Crystal record: Sc6Pd2Ga3Sn (I4mm)

Sc6Pd2Ga3Sn was modelled from Sc3PdGa2 (P4/mmm) by replacing 25% of the Ga by Sn in an ordered pattern.

r2SCAN: meta-GGA DFT, gave the structure
HSE06: hybrid DFT, relaxed for itself
PBEsol: plane-wave DFT, relaxed for itself

Computing times, on virtual CPUs of a shared AMD EPYC server
Method | k-points | One run
r2SCAN | 7×7×7 | 2.1 min on 1 CPU
PBEsol | 7×7×7 | 1.7 min on 1 CPU
r2SCAN+D3(BJ) | 7×7×7 | 96 s on 1 CPU
HSE06 | 7×7×7 | 2.8 min on 16 CPUs
One run is the wall time to compute the 12-atom cell from scratch, at fixed geometry with those k-points, plus any analysis of its bands, orbitals and charges, which differs between methods.

r2SCAN: This metal's shear constants change too much with the k-mesh or smearing to give. HSE06 tends to make a metal's bands too wide and its moments too large, so a GGA is often nearer to measurement. The density of states is a broadened average over interpolated bands, and can be 20% or more from the value at the Fermi level itself.

Formation energy (eV/atom): r2SCAN gives −0.728, HSE06 gives −0.763, PBEsol gives −0.716
Volume per atom (Å³): r2SCAN gives 19.16, HSE06 gives 19.31, PBEsol gives 18.63
Bulk modulus (GPa): r2SCAN gives 87, PBEsol gives 91
Density of states within 0.4 eV of E_F (states/eV per atom): r2SCAN gives 0.64, HSE06 gives 0.47, PBEsol gives 0.72

It has no band gap in r2SCAN, and the states at the Fermi level are mainly Sc d. It has none in HSE06 either.

At 0 K, PBEsol finds no imaginary vibration at the zone centre, though the machine-learned potential SevenNet-l3i5 finds it unstable, with imaginary vibration in a supercell of 48 atoms (down to 35i cm⁻¹). Its r2SCAN energy of mixing from Sc3PdGa2 and Sc3PdSn2 in the P4/mmm structure is +20 meV/atom.

The crystal is tetragonal (I4mm). Its primitive cell in POSCAR format:
Sc6Pd2Ga3Sn
1.0
-3.269 3.269 0
-3.269 -3.269 0
3.269 0 10.7604
Sc Sn Ga Pd
6 1 3 2
Direct
0.9941 0.9941 0.9882
0.4941 0.4941 0.9882
0.1759 0.1759 0.3518
0.6759 0.6759 0.3518
0.3293 0.3293 0.6586
0.8293 0.8293 0.6586
0.0848 0.5848 0.1695
0.5851 0.0851 0.1703
0.4107 0.9107 0.8214
0.9106 0.4106 0.8212
0.2575 0.7575 0.515
0.7528 0.2528 0.5055